Computed properties of TaSi3C4 (P3m1)

This crystal was built from ZrSi3C4 (P3m1; itself made from SiC by substitution) by replacing Zr by Ta.

How was it computed?
We optimised the atoms and lattice with plane-wave PBEsol in VASP, keeping the symmetry. We then ran r2SCAN (VASP) on the result. For comparison we relaxed it with the machine-learned potential SevenNet-0.

Computing times, on virtual CPUs of a shared server
Method | k-points | One run
PBEsol (VASP) | 14×14×4 | 1.9 min on 1 CPU
r2SCAN (VASP) | 14×14×4 | 7.2 min on 1 CPU
SevenNet-0 | n/a | under 1 s on 1 CPU
One run is the wall time to compute the 8-atom cell from scratch, at fixed geometry with those k-points, plus any analysis of its bands, orbitals and charges, which differs between methods.

The density of states is a broadened average over interpolated bands, and can be 20% or more from the value at the Fermi level itself. The formation energy's elemental references include diamond-cubic C.

What does the calculation predict?
Property | PBEsol | SevenNet-0 | r2SCAN
Formation energy (eV/atom) | −0.038 | −0.213 | n/a
Volume per atom (Å³) | 11.31 | 11.29 | n/a
Bulk modulus (GPa) | n/a | 200 | n/a
Density of states at E_F (states/eV per atom) | 0.36 | n/a | 0.29

It has no band gap in PBEsol, and the states at the Fermi level are mainly Ta d.

What is known of its stability?
At 0 K, SevenNet-0 finds no imaginary vibration in a supercell of 32 atoms.

Where are the atoms?
{"space_group": "P3m1 (No. 156)", "abc_angstrom": [3.146, 3.146, 10.551], "angles": [90, 90, 120], "sites": [["C", "1c", 0.6667, 0.3333, 0.7712], ["C", "1b", 0.3333, 0.6667, 0.2434], ["C", "1a", 0, 0, 0.4806], ["C", "1a", 0, 0, 0.0065], ["Si", "1c", 0.6667, 0.3333, 0.95], ["Si", "1b", 0.3333, 0.6667, 0.4267], ["Si", "1a", 0, 0, 0.1887], ["Ta", "1a", 0, 0, 0.6849]]}